Relaxed structures: InAl2P2As

Films of InAl2P2As with (10-10) faces were cut to different thicknesses. Each has the bulk's composition, and bare surfaces. Indices refer to the conventional cell of the ordered crystal (P63mc). The in-plane lattice was held at the bulk's, and all atoms relaxed.

InAl2P2As (P63mc), relaxed in PBEsol:
{"group": "P6_3mc", "cell": {"a": 3.992, "c": 19.803}, "sites": [["Al", "2b", "1/3", "2/3", 0.3267], ["Al", "2b", "1/3", "2/3", 0.6699], ["As", "2b", "1/3", "2/3", 0.4502], ["In", "2b", "1/3", "2/3", 0.0049], ["P", "2b", "1/3", "2/3", 0.1332], ["P", "2b", "1/3", "2/3", 0.7902]]}

The (10-10) surface of InAl2P2As (P63mc), 3.5 Å film, relaxed in HSE06:
12
Lattice="4.0014 0 0 0 19.8466 0 0 0 14.1526" pbc="T T F"
As 2.001 11.022 5.548
In 0 9.783 6.536
P 2.001 17.472 6.558
Al 2.001 13.114 6.721
P 2.001 4.187 6.804
Al 0 16.367 6.964
Al 2.001 6.443 7.189
P 0 14.11 7.349
Al 0 3.19 7.432
P 0 7.549 7.594
In 2.001 19.706 7.617
As 0 1.098 8.604

The (10-10) surface of InAl2P2As (P63mc), 3.5 Å film, relaxed in PBEsol:
12
Lattice="3.9924 0 0 0 19.8029 0 0 0 14.1526" pbc="T T F"
As 1.996 10.999 5.604
P 1.996 17.426 6.49
In 0 9.759 6.604
P 1.996 4.184 6.698
Al 1.996 13.087 6.795
Al 0 16.33 6.972
Al 1.996 6.429 7.181
Al 0 3.186 7.357
P 0 14.086 7.454
In 1.996 19.661 7.549
P 0 7.524 7.663
As 0 1.098 8.549

The (10-10) surface of InAl2P2As (P63mc), 3.5 Å film, relaxed in r2SCAN:
12
Lattice="4.0007 0 0 0 19.8749 0 0 0 14.1526" pbc="T T F"
As 2 11.038 5.55
In 0 9.801 6.535
P 2 17.494 6.58
Al 2 13.13 6.709
P 2 4.193 6.832
Al 0 16.391 6.97
Al 2 6.453 7.182
P 0 14.13 7.32
Al 0 3.193 7.444
P 0 7.556 7.573
In 2 19.738 7.617
As 0 1.1 8.603

The (10-10) surface of InAl2P2As (P63mc), 6.9 Å film, relaxed in HSE06:
24
Lattice="4.0014 0 0 0 19.8466 0 0 0 17.6103" pbc="T T F"
As 2.001 10.912 6.049
P 2.001 4.258 6.366
P 2.001 17.063 6.419
In 2.001 19.462 6.886
Al 2.001 6.383 7.133
Al 2.001 13.019 7.136
As 0 1.074 7.521
Al 0 3.603 7.46
In 0 10.126 7.517
Al 0 16.544 7.603
P 0 7.486 7.716
P 0 14.112 7.788
P 0 4.189 9.822
P 0 17.409 9.894
Al 0 6.621 10.008
In 0 0.203 10.093
As 0 10.998 10.09
Al 0 13.526 10.15
Al 2.001 3.095 10.475
Al 2.001 16.306 10.478
In 2.001 9.538 10.724
P 2.001 7.14 11.191
P 2.001 14.181 11.244
As 2.001 0.989 11.561

The (10-10) surface of InAl2P2As (P63mc), 6.9 Å film, relaxed in PBEsol:
24
Lattice="3.9924 0 0 0 19.8029 0 0 0 17.6103" pbc="T T F"
As 1.996 10.867 6.057
P 1.996 4.245 6.352
P 1.996 17.01 6.418
In 1.996 19.402 6.92
Al 1.996 6.365 7.158
Al 1.996 12.97 7.162
As 0 1.085 7.505
Al 0 3.614 7.472
In 0 10.119 7.551
Al 0 16.517 7.621
P 0 7.488 7.715
P 0 14.088 7.786
P 0 4.186 9.825
P 0 17.389 9.895
Al 0 6.616 9.989
In 0 0.217 10.06
As 0 10.987 10.105
Al 0 13.515 10.139
Al 1.996 3.068 10.448
Al 1.996 16.266 10.452
In 1.996 9.5 10.69
P 1.996 7.108 11.193
P 1.996 14.146 11.258
As 1.996 0.966 11.553

The (10-10) surface of InAl2P2As (P63mc), 6.9 Å film, relaxed in r2SCAN:
24
Lattice="4.0007 0 0 0 19.8749 0 0 0 17.6103" pbc="T T F"
As 2 10.926 6.063
P 2 4.268 6.377
P 2 17.085 6.427
In 2 19.488 6.879
Al 2 6.402 7.118
Al 2 13.041 7.124
As 0 1.078 7.505
Al 0 3.602 7.46
In 0 10.14 7.53
Al 0 16.561 7.606
P 0 7.497 7.711
P 0 14.129 7.782
P 0 4.192 9.828
P 0 17.435 9.899
Al 0 6.623 10.004
In 0 0.202 10.08
As 0 11.016 10.105
Al 0 13.539 10.15
Al 2 3.104 10.487
Al 2 16.34 10.492
In 2 9.551 10.731
P 2 7.148 11.184
P 2 14.206 11.234
As 2 0.988 11.548

The (10-10) surface of InAl2P2As (P63mc), 10.4 Å film, relaxed in HSE06:
36
Lattice="4.0014 0 0 0 19.8466 0 0 0 21.068" pbc="T T F"
As 2.001 10.899 5.926
P 2.001 4.212 6.458
P 2.001 17.014 6.457
In 2.001 19.423 6.822
Al 2.001 12.959 7.098
Al 2.001 6.342 7.174
As 0 1.053 7.427
In 0 10.098 7.395
Al 0 3.595 7.584
Al 0 16.498 7.65
P 0 7.477 7.744
P 0 14.068 7.775
In 0 0.002 9.891
P 0 4.237 9.913
As 0 10.943 9.906
P 0 17.274 9.935
Al 0 6.646 10.024
Al 0 13.397 10.083
Al 2.001 3.474 10.985
Al 2.001 16.569 11.044
P 2.001 7.351 11.133
As 2.001 1.02 11.162
In 2.001 9.926 11.177
P 2.001 14.16 11.155
P 2.001 4.145 13.293
P 2.001 17.4 13.324
Al 2.001 6.575 13.418
Al 2.001 13.518 13.484
As 2.001 10.977 13.641
In 2.001 0.174 13.673
Al 0 16.265 13.894
Al 0 3.035 13.97
In 0 9.5 14.246
P 0 7.091 14.611
P 0 14.136 14.61
As 0 0.976 15.142

The (10-10) surface of InAl2P2As (P63mc), 10.4 Å film, relaxed in PBEsol:
36
Lattice="3.9924 0 0 0 19.8029 0 0 0 21.068" pbc="T T F"
As 1.996 10.855 5.927
P 1.996 4.191 6.451
P 1.996 16.962 6.453
In 1.996 19.363 6.868
Al 1.996 12.903 7.13
Al 1.996 6.317 7.206
As 0 1.062 7.425
In 0 10.078 7.413
Al 0 3.599 7.6
P 0 7.472 7.748
Al 0 16.465 7.661
P 0 14.038 7.774
In 0 0.01 9.879
P 0 4.24 9.918
As 0 10.926 9.91
P 0 17.246 9.935
Al 0 6.646 10.021
Al 0 13.379 10.079
Al 1.996 3.478 10.989
Al 1.996 16.547 11.047
P 1.996 7.344 11.133
P 1.996 14.141 11.15
As 1.996 1.025 11.158
In 1.996 9.911 11.189
P 1.996 4.137 13.294
P 1.996 17.374 13.32
Al 1.996 6.563 13.407
Al 1.996 13.5 13.468
As 1.996 10.964 13.643
In 1.996 0.177 13.655
Al 0 3.001 13.938
Al 0 16.219 13.862
In 0 9.461 14.2
P 0 7.061 14.615
P 0 14.092 14.617
As 0 0.953 15.141

The (10-10) surface of InAl2P2As (P63mc), 10.4 Å film, relaxed in r2SCAN:
36
Lattice="4.0007 0 0 0 19.8749 0 0 0 21.068" pbc="T T F"
As 2 10.916 5.934
P 2 4.222 6.47
P 2 17.04 6.464
In 2 19.451 6.821
Al 2 12.984 7.083
Al 2 6.36 7.16
As 0 1.058 7.422
In 0 10.112 7.403
Al 0 3.595 7.587
P 0 7.489 7.737
Al 0 16.517 7.652
P 0 14.087 7.767
In 0 -0.001 9.885
P 0 4.241 9.919
As 0 10.959 9.914
P 0 17.297 9.938
Al 0 6.652 10.019
Al 0 13.411 10.079
Al 2 3.473 10.989
Al 2 16.589 11.049
P 2 7.359 11.13
P 2 14.178 11.149
As 2 1.021 11.154
In 2 9.936 11.183
P 2 4.15 13.301
P 2 17.426 13.331
Al 2 6.579 13.416
Al 2 13.532 13.481
As 2 10.996 13.646
In 2 0.175 13.665
Al 0 16.298 13.908
Al 0 3.047 13.985
In 0 9.514 14.247
P 0 7.102 14.604
P 0 14.16 14.598
As 0 0.979 15.134
